Relaxed structures from a DFT study of interstitial Au in SiC (F-43m)

They can include metastable forms, forms that only their symmetry keeps from distorting, and reference structures, such as a clean host or a free molecule. Many lattices were held, and may come from another functional.

A supercell with the defect (1 Au, 32 C and 32 Si atoms, charge +1), relaxed in r2SCAN:
65
Lattice="0 8.7081 0 -8.7081 0 0 0 0 8.7081" pbc="T T T"
Si -8.678 0.02 0.02
Si -4.358 0.006 0.01
Si -6.509 2.177 0.021
Si -2.187 2.168 0.013
Si -4.353 4.366 0.021
Si -6.508 6.56 0.022
Si -2.179 6.55 0.005
Si -0.044 4.334 0.199
C -7.62 1.13 1.101
C -3.268 1.092 1.094
C -1.112 3.224 1.149
C -5.443 3.283 1.087
C -7.613 5.457 1.112
C -3.267 5.454 1.093
C -5.417 7.618 1.113
C -1.082 7.634 1.086
Si -6.52 0.006 2.173
Si -2.184 0.006 2.184
Si -8.706 2.156 2.178
Si -4.352 2.176 2.178
Si -6.509 4.366 2.177
Si -2.195 4.366 2.179
Si -4.352 6.545 2.178
Si -8.706 6.567 2.178
C -7.592 3.224 3.207
C -1.092 5.457 3.244
C -3.287 7.618 3.243
C -5.436 1.092 3.262
C -1.084 1.13 3.256
C -3.261 3.283 3.269
C -5.437 5.454 3.263
C -7.622 7.634 3.27
Si -8.66 4.334 4.157
Si -4.347 0.006 4.346
Si -0.026 0.02 4.336
Si -6.517 2.168 4.343
Si -2.195 2.177 4.336
Si -4.351 4.366 4.335
Si -2.196 6.56 4.334
Si -6.526 6.55 4.352
C -1.282 7.804 5.248
C -7.477 5.215 5.303
C -7.607 1.095 5.433
C -3.275 1.13 5.446
C -5.381 3.224 5.418
C -3.286 5.457 5.439
C -5.444 7.634 5.449
C -1.038 3.349 5.492
Si -2.194 0.02 6.505
Si -8.706 2.069 6.532
Si -4.352 2.156 6.532
Si -6.331 4.334 6.486
Si -8.706 4.6 6.532
Si -4.352 6.567 6.532
Au -8.706 6.851 6.532
Si -6.51 0.02 6.56
Si -2.373 4.334 6.578
C -5.429 1.13 7.618
C -1.097 1.095 7.631
C -3.323 3.224 7.646
C -7.666 3.349 7.572
C -5.418 5.457 7.626
C -3.26 7.634 7.616
C -1.228 5.215 7.762
C -7.422 7.804 7.817

A supercell with the defect (1 Au, 108 C and 108 Si atoms, charge +1), relaxed in r2SCAN:
217
Lattice="0 13.0622 0 -13.0622 0 0 0 0 13.0622" pbc="T T T"
Si -13.033 0.039 0.026
Si -8.704 0.01 0.009
Si -4.351 0.003 -0.001
Si -10.875 2.182 0.01
Si -6.533 2.179 0.005
Si -13.06 4.338 0.011
Si -4.363 4.346 0.006
Si -8.705 4.355 0.009
Si -10.867 6.529 0.019
Si -6.53 6.525 0.008
Si -2.202 6.509 0.025
Si -8.685 8.711 0.008
Si -4.386 8.709 0.025
Si -10.856 10.91 0.029
Si -6.532 10.894 0.005
Si -2.184 10.895 0.007
Si -0.05 8.671 0.21
C -11.969 1.133 1.13
C -7.615 1.094 1.096
C -3.265 1.092 1.088
C -9.792 3.276 1.094
C -5.446 3.265 1.094
C -1.092 3.271 1.096
C -7.621 5.445 1.092
C -3.278 5.431 1.1
C -11.978 5.457 1.082
C -9.802 7.631 1.084
C -5.453 7.613 1.103
C -11.97 9.799 1.115
C -7.612 9.797 1.096
C -3.275 9.795 1.098
C -9.758 11.969 1.128
C -5.442 11.978 1.09
C -1.08 11.974 1.084
C -1.116 7.554 1.17
Si -10.876 0.01 2.181
Si -6.529 0.005 2.181
Si -2.176 0.003 2.174
Si -13.058 2.193 2.194
Si -8.704 2.179 2.181
Si -4.356 2.176 2.179
Si -2.183 4.346 2.186
Si -10.877 4.355 2.181
Si -6.532 4.351 2.181
Si -8.704 6.529 2.181
Si -4.363 6.526 2.186
Si -0.002 6.498 2.225
Si -10.876 8.711 2.2
Si -6.532 8.709 2.186
Si -2.202 8.709 2.209
Si -8.688 10.892 2.196
Si -4.361 10.89 2.184
Si -0.003 10.904 2.193
C -9.79 1.094 3.271
C -5.443 1.091 3.266
C -1.09 1.095 3.267
C -11.971 3.279 3.271
C -7.618 3.267 3.267
C -3.271 3.265 3.269
C -9.793 5.445 3.264
C -5.446 5.44 3.269
C -1.094 5.424 3.283
C -11.97 7.614 3.274
C -7.62 7.62 3.265
C -3.28 7.613 3.276
C -9.789 9.797 3.273
C -5.446 9.797 3.269
C -1.092 9.798 3.27
C -11.971 11.982 3.27
C -7.609 11.977 3.276
C -3.267 11.978 3.265
Si -8.704 0.005 4.355
Si -4.358 0.005 4.352
Si 0 0.011 4.354
Si -10.88 2.179 4.353
Si -6.531 2.177 4.354
Si -2.182 2.179 4.356
Si 0 4.344 4.354
Si -8.704 4.351 4.353
Si -4.358 4.351 4.355
Si -10.877 6.525 4.355
Si -6.531 6.529 4.354
Si -2.185 6.525 4.353
Si -8.699 8.709 4.353
Si -4.363 8.709 4.355
Si 0 8.71 4.354
Si -10.88 10.894 4.353
Si -6.531 10.89 4.354
Si -2.182 10.894 4.355
C -11.972 1.095 5.441
C -7.619 1.092 5.442
C -3.273 1.094 5.438
C -9.792 3.265 5.44
C -5.444 3.267 5.441
C -1.091 3.279 5.437
C -11.968 5.424 5.425
C -7.617 5.44 5.439
C -3.269 5.445 5.444
C -9.783 7.613 5.432
C -5.442 7.62 5.443
C -1.092 7.614 5.434
C -11.97 9.798 5.438
C -7.616 9.797 5.439
C -3.273 9.797 5.435
C -9.795 11.978 5.443
C -5.453 11.977 5.432
C -1.092 11.982 5.439
Si -10.885 0.004 6.533
Si -6.532 0.005 6.527
Si -2.186 0.01 6.527
Si -8.706 2.176 6.529
Si -4.358 2.179 6.527
Si -0.005 2.193 6.514
Si -10.879 4.346 6.522
Si -6.53 4.351 6.527
Si -2.186 4.355 6.527
Si -13.061 6.498 6.484
Si -8.699 6.526 6.522
Si -4.358 6.529 6.527
Si -10.859 8.709 6.499
Si -6.53 8.709 6.522
Si -2.185 8.711 6.508
Si -13.058 10.904 6.515
Si -8.701 10.89 6.524
Si -4.373 10.892 6.511
C -11.946 7.555 7.538
C -9.798 1.092 7.621
C -5.448 1.094 7.613
C -1.093 1.133 7.578
C -11.971 3.271 7.613
C -7.617 3.265 7.615
C -3.271 3.276 7.615
C -9.785 5.431 7.608
C -5.441 5.445 7.616
C -1.084 5.458 7.627
C -7.609 7.613 7.606
C -3.261 7.631 7.625
C -9.787 9.795 7.61
C -5.45 9.797 7.612
C -1.092 9.799 7.593
C -11.982 11.974 7.624
C -7.62 11.978 7.618
C -3.305 11.969 7.581
Si -13.011 8.671 8.498
Si -8.71 0.004 8.708
Si -4.358 0.01 8.699
Si -0.028 0.039 8.682
Si -10.887 2.178 8.71
Si -6.53 2.179 8.703
Si -2.187 2.182 8.698
Si -8.699 4.346 8.702
Si -0.003 4.338 8.697
Si -4.358 4.355 8.7
Si -10.861 6.51 8.684
Si -6.532 6.525 8.7
Si -2.196 6.529 8.69
Si -8.676 8.709 8.682
Si -4.377 8.711 8.699
Si -10.877 10.895 8.7
Si -6.53 10.894 8.703
Si -2.206 10.91 8.679
C -11.823 9.543 9.646
C -1.292 12.162 9.591
C -11.972 1.101 9.795
C -7.618 1.095 9.795
C -3.307 1.133 9.792
C -9.79 3.271 9.794
C -5.448 3.279 9.794
C -1.091 3.27 9.795
C -11.963 5.435 9.786
C -7.602 5.424 9.791
C -3.259 5.457 9.801
C -9.715 7.555 9.769
C -5.451 7.614 9.793
C -1.037 7.693 9.848
C -7.615 9.798 9.793
C -3.292 9.799 9.793
C -9.802 11.974 9.805
C -5.447 11.982 9.794
Si -10.675 8.671 10.834
Si -10.859 0.039 10.913
Si -6.531 0.011 10.885
Si -2.203 0.039 10.856
Si -8.691 2.193 10.89
Si -4.371 2.193 10.881
Si 0 2.174 10.885
Si -10.874 4.338 10.888
Si -6.531 4.344 10.885
Si -2.188 4.338 10.883
Si 0 6.422 10.886
Si -8.661 6.498 10.884
Si -4.402 6.498 10.887
Si -6.531 8.71 10.885
Si -2.387 8.671 10.935
Si 0 8.974 10.885
Si -8.692 10.904 10.881
Si -4.37 10.904 10.889
Au 0 11.226 10.885
C -12.025 7.693 11.923
C -9.755 1.133 11.979
C -5.444 1.095 11.976
C -1.09 1.101 11.976
C -11.972 3.27 11.976
C -7.614 3.279 11.976
C -3.273 3.271 11.977
C -5.46 5.424 11.98
C -1.1 5.435 11.986
C -9.804 5.458 11.969
C -7.611 7.614 11.977
C -3.347 7.554 12.002
C -9.77 9.799 11.977
C -5.447 9.798 11.977
C -7.616 11.982 11.977
C -3.261 11.974 11.965
C -1.239 9.543 12.124
C -11.768 12.162 12.178
Si -2.175 2.178 13.06

A supercell with the defect (1 Au, 32 C and 32 Si atoms, charge +1), relaxed in HSE06 with r2SCAN's correction to the forces for the k-mesh:
65
Lattice="0 8.6873 0 -8.6873 0 0 0 0 8.6873" pbc="T T T"
Si -8.659 0.017 0.017
Si -4.349 0.003 0.008
Si -6.497 2.17 0.017
Si -2.183 2.161 0.011
Si -4.343 4.353 0.02
Si -6.495 6.542 0.019
Si -2.172 6.533 0
Si -0.045 4.322 0.2
C -7.605 1.124 1.097
C -3.263 1.085 1.091
C -1.113 3.211 1.147
C -5.433 3.271 1.084
C -7.597 5.44 1.109
C -3.26 5.438 1.089
C -5.407 7.595 1.11
C -1.082 7.612 1.083
Si -6.506 0.003 2.164
Si -2.18 0.003 2.178
Si -8.686 2.148 2.171
Si -4.343 2.168 2.171
Si -6.494 4.353 2.17
Si -2.192 4.353 2.171
Si -4.343 6.527 2.171
Si -8.686 6.55 2.171
C -1.084 1.124 3.248
C -7.576 3.211 3.199
C -1.092 5.44 3.236
C -3.282 7.595 3.235
C -5.426 1.085 3.254
C -3.256 3.271 3.261
C -5.429 5.438 3.257
C -7.607 7.612 3.262
Si -8.641 4.321 4.142
Si -4.336 0.003 4.334
Si -0.026 0.017 4.324
Si -6.502 2.16 4.331
Si -2.189 2.17 4.325
Si -4.342 4.353 4.322
Si -6.514 6.533 4.342
Si -2.19 6.542 4.323
C -1.28 7.78 5.238
C -7.468 5.2 5.296
C -7.591 1.087 5.419
C -3.269 1.124 5.433
C -5.37 3.211 5.404
C -3.281 5.44 5.425
C -5.434 7.612 5.435
C -1.039 3.336 5.479
Si -6.496 0.017 6.542
Si -2.189 0.017 6.487
Si -8.686 2.057 6.515
Si -4.343 2.148 6.514
Si -6.314 4.322 6.469
Si 0.001 4.569 6.515
Si -4.343 6.55 6.515
Au 0 6.82 6.515
Si -2.372 4.321 6.56
C -5.42 1.124 7.599
C -1.098 1.088 7.614
C -3.319 3.211 7.629
C -7.651 3.336 7.554
C -5.408 5.44 7.608
C -3.255 7.612 7.598
C -1.221 5.201 7.736
C -7.41 7.78 7.795

A supercell with the defect (1 Au, 32 C and 32 Si atoms, charge +1), relaxed in PBEsol with r2SCAN's correction to the forces for the k-mesh:
65
Lattice="0 8.7165 0 -8.7165 0 0 0 0 8.7165" pbc="T T T"
Si -8.692 0.018 0.018
Si -4.365 0.004 0.008
Si -6.52 2.179 0.015
Si -2.191 2.168 0.012
Si -4.358 4.369 0.021
Si -6.516 6.561 0.019
Si -2.181 6.557 0.001
Si -0.044 4.336 0.202
C -7.63 1.125 1.099
C -3.275 1.088 1.095
C -5.451 3.282 1.088
C -7.621 5.459 1.114
C -3.272 5.457 1.093
C -5.427 7.622 1.112
C -1.087 7.639 1.088
C -1.119 3.221 1.152
Si -6.528 0.004 2.17
Si -2.187 0.004 2.186
Si -8.716 2.154 2.178
Si -4.357 2.176 2.178
Si -6.515 4.369 2.178
Si -2.2 4.369 2.178
Si -4.357 6.548 2.178
Si -8.716 6.573 2.178
C -7.6 3.221 3.208
C -1.097 5.459 3.246
C -3.291 7.622 3.248
C -5.444 1.088 3.265
C -1.088 1.125 3.261
C -3.267 3.282 3.272
C -5.447 5.457 3.268
C -7.632 7.639 3.272
Si -8.671 4.336 4.154
Si -4.35 0.004 4.349
Si -0.022 0.018 4.338
Si -6.524 2.168 4.344
Si -2.194 2.179 4.341
Si -4.357 4.369 4.336
Si -2.198 6.561 4.337
Si -6.534 6.557 4.355
C -7.489 5.222 5.31
C -1.279 7.802 5.261
C -7.615 1.091 5.436
C -5.387 3.221 5.42
C -3.293 5.459 5.442
C -3.278 1.125 5.451
C -1.043 3.346 5.496
C -5.451 7.639 5.453
Si -2.197 0.018 6.513
Si -8.716 2.064 6.536
Si -4.357 2.154 6.536
Si -6.334 4.336 6.492
Si -8.716 4.592 6.536
Si -4.357 6.573 6.536
Au 0 6.848 6.537
Si -6.518 0.018 6.56
Si -2.381 4.336 6.581
C -5.44 1.125 7.625
C -1.103 1.091 7.641
C -7.675 3.346 7.581
C -5.425 5.459 7.635
C -3.267 7.639 7.624
C -3.331 3.221 7.656
C -1.229 5.222 7.767
C -7.44 7.802 7.816
